Orthorhombic CoAg3Ti4 from first principles

CoAg3Ti4 was built from CoAg3Al4 (C222; itself made from Al by substitution) by replacing Al by Ti.

VASP relaxed the cell in PBEsol, with PBE PAW potentials (Ti_sv, Co, Ag), a 450 eV cutoff, Gaussian smearing of 0.1 eV. A copy was also relaxed with the machine-learned potential MACE-MPA-0 and r2SCAN (VASP).

Computing times, on virtual CPUs of a shared Intel Xeon server
Method | k-points | One run
PBEsol (VASP) | 8×8×7 | 1.7 min on 4 CPUs
r2SCAN (VASP) | 8×8×7 | 2.8 min on 12 CPUs
MACE-MPA-0 | n/a | under 1 s on 1 CPU
One run is the wall time to compute the 8-atom cell from scratch, at fixed geometry with those k-points, plus any analysis of its bands, orbitals and charges, which differs between methods.

The properties listed below are for a state with no moment on Co. Optical values are for the mean permittivity over polarisations, from direct transitions, broadened by 0.1 eV or more, and lack excitons, local fields and phonons. They have a k-mesh of their own (12×12×10), which can leave them a few per cent off. Free electrons have Gaussian fillings of 0.2 eV here, and an assumed damping of 0.1 eV. In tests on known metals, the reflectance of orange or red light was typically 5 points off, but up to 30 in coloured ones such as copper and gold. In tests on known crystals, the index and extinction at 193 nm were typically 0.1 off, and at times 0.6. The density of states is a broadened average over interpolated bands, and can be 20% or more from the value at the Fermi level itself.

The crystal is orthorhombic (C222). Its primitive cell in extended XYZ format, in Å:
8
Lattice="2.7489 -3.9758 0 2.7489 3.9758 0 0 0 5.6638" pbc="T T T"
Ti 1.374 1.988 4.023
Ti 2.749 0 0
Ti 0 0 0
Ti 1.374 -1.988 1.64
Co 0 0 2.832
Ag 1.374 1.988 1.338
Ag 2.749 0 2.832
Ag 1.374 -1.988 4.325

At 0 K, MACE-MPA-0 finds almost no stiffness against one strain. In PBEsol it is unstable against its elements.

Property | PBEsol | MACE-MPA-0 | r2SCAN
Formation energy (eV/atom) | 0.086 | 0.107 | 0.170
Volume per atom (Å³) | 15.48 | 16.39 | 15.94
Reflectance at 589 nm (%) | 58.1 | n/a | 57.7
Refractive index at 589 nm | 3.16 | n/a | 3.04
Extinction coefficient at 193 nm | 2.08 | n/a | 2.03
Density of states within 0.4 eV of E_F (states/eV per atom) | 1.24 | n/a | 1.15

It has no band gap in PBEsol, and the states at the Fermi level are mainly Ti d.